Computed properties of RbTlBr4 (P21/c)

This crystal was built from RbAuBr4 (P21/c) by replacing Au by Tl.

Structure relaxed by PBEsol in the program VASP. Also run on that structure: the hybrid HSE06@PBE (GPAW). Relaxed separately: the machine-learned potential PET-OMat-S.

Computing times, on virtual CPUs of a shared server
Method | k-points | One run
PBEsol (VASP) | 4×4×3 | not given
MS2 (GPAW) | 4×4×3 | 16 min on 6 CPUs
HSE06@PBE (GPAW) | 2×2×2 | 2.1 min on 4 CPUs
PET-OMat-S | n/a | under 1 s on 1 CPU
One run is the wall time to compute the 12-atom cell from scratch, at fixed geometry with those k-points, plus any analysis of its bands, orbitals and charges, which differs between methods.

An atom moved by 1.1 Å as the cell relaxed, so its bonds may not be those that it was built with. The cell's proportions changed by 85% as it relaxed. Spin-orbit coupling is left out of the properties listed below, though the crystal holds Tl. The formation energy's elemental references include the Br2 molecule.

The crystal is monoclinic (P21/c). Its primitive cell in POSCAR format:
RbTlBr4
1.0
7.942 0 2.1245
0 7.3454 0
-3.4518 0 6.573
Br Rb Tl
8 2 2
Direct
0.3205 0.9172 0.0384
0.6795 0.4172 0.4616
0.6795 0.0828 0.9616
0.3205 0.5828 0.5384
0.9104 0.6642 0.1529
0.0896 0.1642 0.3471
0.0896 0.3358 0.8471
0.9104 0.8358 0.6529
0.5 0.5 0
0.5 0 0.5
0 0 0
0 0.5 0.5

Property | Method and value
Band gap (eV) | PBEsol gives 0.95, HSE06@PBE gives 1.68
Formation energy (eV/atom) | PBEsol gives −1.033, PET-OMat-S gives −1.045
Volume per atom (Å³) | PBEsol gives 36.44, PET-OMat-S gives 39.61
Bulk modulus (GPa) | PBEsol gives 14, PET-OMat-S gives 12

In PBEsol the gap is indirect; the valence edge is mainly Br p; the conduction edge is mainly Br p and Tl s. Local-orbital PBEsol in the program SIESTA has no result, as it relaxes the crystal to another structure.

At 0 K, PBEsol finds a vibration that is very soft or unstable.